Nb5Ru3 (P4/mmm)

The starting structure is a calculated one from the Alexandria database (agm005535117).

Method
Our DFT code relaxed the cell in r2SCAN, with our DFT code's soft PAW datasets, plane waves to 500 eV, Gaussian smearing of 0.1 eV. That geometry also served for the hybrid HSE06 (our DFT code). A copy was also relaxed with PBEsol (our DFT code) and the machine-learned potential PET-OMAD-S.

Computing times, on virtual CPUs of a shared AMD EPYC server
Method | k-points | One run
r2SCAN (our DFT code) | 12×12×3 | 43 s on 1 CPU
r2SCAN (VASP) | 12×12×3 | not given
PBEsol (our DFT code) | 12×12×3 | 30 s on 1 CPU
r2SCAN-L (VASP) | 12×12×3 | not given
r2SCAN+SOC (our DFT code) | 12×12×3 | 52 s on 2 CPUs
MS-B86bl (VASP) | 12×12×3 | not given
HSE06 (our DFT code) | 11×11×3 | 46 s on 8 CPUs
PET-OMAD-S | n/a | under 1 s on 1 CPU
One run is the wall time to compute the 8-atom cell from scratch, at fixed geometry with those k-points, plus any analysis of its bands, orbitals and charges, which differs between methods.

HSE06 tends to make a metal's bands too wide and its moments too large, so a GGA is often nearer to measurement. The density of states is a broadened average over interpolated bands, and can be 20% or more from the value at the Fermi level itself.

Structure
The crystal is tetragonal (P4/mmm). Its primitive cell in extended XYZ format, in Å:
8
Lattice="3.1818 0 0 0 3.1818 0 0 0 12.9205" pbc="T T T"
Nb 0 0 0
Nb 0 0 3.158
Nb 0 0 9.763
Nb 1.591 1.591 4.877
Nb 1.591 1.591 8.044
Ru 0 0 6.46
Ru 1.591 1.591 1.605
Ru 1.591 1.591 11.315

Stability
At 0 K, PBEsol finds it unstable against strain.

Properties
Property | r2SCAN | HSE06 | PBEsol | PET-OMAD-S
Formation energy (eV/atom) | −0.210 | n/a | −0.154 | −0.165
Volume per atom (Å³) | 16.35 | n/a | 16.01 | 16.04
Bulk modulus (GPa) | n/a | n/a | n/a | 214
Density of states at E_F (states/eV per atom) | 1.08 | 0.73 | 1.16 | n/a
Highest phonon at Γ (cm⁻¹) | n/a | n/a | 234 | 229

It has no band gap in r2SCAN, and the states at the Fermi level are mainly Nb d and Ru d. It has none in HSE06 either.